Relaxed structures: UPSe

In UPSe, every U atom was replaced by Nb, Sb or Np. Each began in the structure of UPSe, and the atoms and the lattice relaxed within its symmetry.

UPSe (P4/nmm), spin-polarized, unstable to distortion according to a learned potential, relaxed in PBEsol (VASP):
{"group": "P4/nmm", "origin": 2, "cell": {"a": 3.824, "c": 8.069}, "sites": [["P", "2a", 0.25, 0.75, 0], ["Se", "2c", 0.25, 0.25, 0.3646], ["U", "2c", 0.25, 0.25, 0.7402]]}

UPSe (P4/nmm), spin-polarized, unstable to distortion according to a learned potential, relaxed in LDA (our DFT code):
{"group": "P4/nmm", "origin": 2, "cell": {"a": 3.813, "c": 7.952}, "sites": [["P", "2a", 0.25, 0.75, 0], ["Se", "2c", 0.25, 0.25, 0.3632], ["U", "2c", 0.25, 0.25, 0.7375]]}

UPSe (P4/nmm), spin-polarized, unstable to distortion according to a learned potential, relaxed in r2SCAN (our DFT code):
{"group": "P4/nmm", "origin": 2, "cell": {"a": 3.899, "c": 8.601}, "sites": [["P", "2a", 0.25, 0.75, 0], ["Se", "2c", 0.25, 0.25, 0.3701], ["U", "2c", 0.25, 0.25, 0.7447]]}

UPSe (P4/nmm), spin-polarized, unstable to distortion according to a learned potential, relaxed in HSE06 (our DFT code) (doubtful):
{"group": "P4/nmm", "origin": 2, "cell": {"a": 3.861, "c": 8.667}, "sites": [["P", "2a", 0.25, 0.75, 0], ["Se", "2c", 0.25, 0.25, 0.3725], ["U", "2c", 0.25, 0.25, 0.7449]]}

NbPSe (P4/nmm), relaxed in LDA (our DFT code):
{"group": "P4/nmm", "origin": 2, "cell": {"a": 3.382, "c": 8.965}, "sites": [["Nb", "2c", 0.25, 0.25, 0.7931], ["P", "2a", 0.25, 0.75, 0], ["Se", "2c", 0.25, 0.25, 0.351]]}

NbPSe (P4/nmm), relaxed in r2SCAN (our DFT code):
{"group": "P4/nmm", "origin": 2, "cell": {"a": 3.445, "c": 9.51}, "sites": [["Nb", "2c", 0.25, 0.25, 0.8061], ["P", "2a", 0.25, 0.75, 0], ["Se", "2c", 0.25, 0.25, 0.333]]}

NbPSe (P4/nmm), relaxed in HSE06 (our DFT code):
{"group": "P4/nmm", "origin": 2, "cell": {"a": 3.414, "c": 9.662}, "sites": [["Nb", "2c", 0.25, 0.25, 0.81], ["P", "2a", 0.25, 0.75, 0], ["Se", "2c", 0.25, 0.25, 0.327]]}

SbPSe (P4/nmm), unstable to distortion according to a learned potential, relaxed in LDA (our DFT code):
{"group": "P4/nmm", "origin": 2, "cell": {"a": 3.61, "c": 9.696}, "sites": [["P", "2a", 0.25, 0.75, 0], ["Sb", "2c", 0.25, 0.25, 0.7551], ["Se", "2c", 0.25, 0.25, 0.373]]}

SbPSe (P4/nmm), unstable to distortion according to a learned potential, relaxed in r2SCAN (our DFT code):
{"group": "P4/nmm", "origin": 2, "cell": {"a": 3.662, "c": 10.295}, "sites": [["P", "2a", 0.25, 0.75, 0], ["Sb", "2c", 0.25, 0.25, 0.7653], ["Se", "2c", 0.25, 0.25, 0.3548]]}

SbPSe (P4/nmm), unstable to distortion according to a learned potential, relaxed in HSE06 (our DFT code) (doubtful: it relaxed to a cell whose proportions differ from the given one's by over 8%):
{"group": "P4/nmm", "origin": 2, "cell": {"a": 3.621, "c": 10.901}, "sites": [["P", "2a", 0.25, 0.75, 0], ["Sb", "2c", 0.25, 0.25, 0.7723], ["Se", "2c", 0.25, 0.25, 0.3416]]}

NpPSe (P4/nmm), spin-polarized, unstable to distortion according to a learned potential, relaxed in LDA (our DFT code):
{"group": "P4/nmm", "origin": 2, "cell": {"a": 3.794, "c": 7.984}, "sites": [["Np", "2c", 0.25, 0.25, 0.7357], ["P", "2a", 0.25, 0.75, 0], ["Se", "2c", 0.25, 0.25, 0.3635]]}

NpPSe (P4/nmm), spin-polarized, unstable to distortion according to a learned potential, relaxed in r2SCAN (our DFT code):
{"group": "P4/nmm", "origin": 2, "cell": {"a": 3.887, "c": 8.665}, "sites": [["Np", "2c", 0.25, 0.25, 0.7405], ["P", "2a", 0.25, 0.75, 0], ["Se", "2c", 0.25, 0.25, 0.3692]]}

NpPSe (P4/nmm), spin-polarized, unstable to distortion according to a learned potential, relaxed in HSE06 (our DFT code):
{"group": "P4/nmm", "origin": 2, "cell": {"a": 3.891, "c": 8.296}, "sites": [["Np", "2c", 0.25, 0.25, 0.7441], ["P", "2a", 0.25, 0.75, 0], ["Se", "2c", 0.25, 0.25, 0.368]]}

NbPSe (P4/nmm), held on the lattice of UPSe, relaxed in PBEsol (VASP):
{"group": "P4/nmm", "origin": 2, "cell": {"a": 3.824, "c": 8.068}, "sites": [["Nb", "2c", 0.25, 0.25, 0.783], ["P", "2a", 0.25, 0.75, 0], ["Se", "2c", 0.25, 0.25, 0.3572]]}

NbPSe (P4/nmm), held on the lattice of UPSe, relaxed in LDA (our DFT code):
{"group": "P4/nmm", "origin": 2, "cell": {"a": 3.813, "c": 7.952}, "sites": [["Nb", "2c", 0.25, 0.25, 0.78], ["P", "2a", 0.25, 0.75, 0], ["Se", "2c", 0.25, 0.25, 0.3607]]}

NbPSe (P4/nmm), held on the lattice of UPSe, relaxed in r2SCAN (our DFT code):
{"group": "P4/nmm", "origin": 2, "cell": {"a": 3.899, "c": 8.597}, "sites": [["Nb", "2c", 0.25, 0.25, 0.8029], ["P", "2a", 0.25, 0.75, 0], ["Se", "2c", 0.25, 0.25, 0.3279]]}

NbPSe (P4/nmm), held on the lattice of UPSe, relaxed in HSE06 (our DFT code):
{"group": "P4/nmm", "origin": 2, "cell": {"a": 3.909, "c": 8.334}, "sites": [["Nb", "2c", 0.25, 0.25, 0.8012], ["P", "2a", 0.25, 0.75, 0], ["Se", "2c", 0.25, 0.25, 0.3266]]}
